Crystal record: La4Se3S (Pm-3m)

This crystal was derived from LuS (Fm-3m) by replacing 75% of the S by Se in an ordered pattern, then replacing Lu by La.

Method
The geometry is from PBE (420 eV cutoff) under symmetry constraints. Values from the machine-learned potential PET-OMat-S and r2SCAN follow a separate relaxation.

Computing times, on virtual CPUs of a shared Intel Xeon (Granite Rapids) server
Method | k-points | One run
PBE | 7×7×7 | 50 s on 1 CPU
r2SCAN | 7×7×7 | 46 s on 1 CPU
PET-OMat-S | n/a | under 1 s on 1 CPU
One run is the wall time to compute the 8-atom cell from scratch, at fixed geometry with those k-points, plus any analysis of its bands, orbitals and charges, which differs between methods.

The density of states is a broadened average over interpolated bands, and can be 20% or more from the value at the Fermi level itself. The formation energy's elemental references include the S8 molecule.

Structure
The crystal is cubic (Pm-3m). Its primitive cell in extended XYZ format, in Å:
8
Lattice="0 0 6.0539 0 -6.0539 0 6.0539 0 0" pbc="T T T"
Se 3.027 -3.027 3.027
Se 0 0 3.027
Se 0 -3.027 0
S 3.027 0 0
La 0 0 0
La 3.027 -3.027 0
La 3.027 0 3.027
La 0 -3.027 3.027

Properties
Property | Method and value
Formation energy (eV/atom) | PBE gives −2.024, PET-OMat-S gives −2.023, r2SCAN gives −2.295
Volume per atom (Å³) | PBE gives 27.73, PET-OMat-S gives 27.71, r2SCAN gives 27.76
Bulk modulus (GPa) | PBE gives 72, PET-OMat-S gives 67, r2SCAN gives 76
Density of states at E_F (states/eV per atom) | PBE gives 0.64, r2SCAN gives 0.60
Shear modulus (GPa) | PBE gives 35, PET-OMat-S gives 26, r2SCAN gives 36
Highest phonon at Γ (cm⁻¹) | PBE gives 203, PET-OMat-S gives 201, r2SCAN gives 211

It has no band gap in PBE, and the states at the Fermi level are mainly La d and La f.

Stability
At 0 K, PBE finds no imaginary vibration at the zone centre.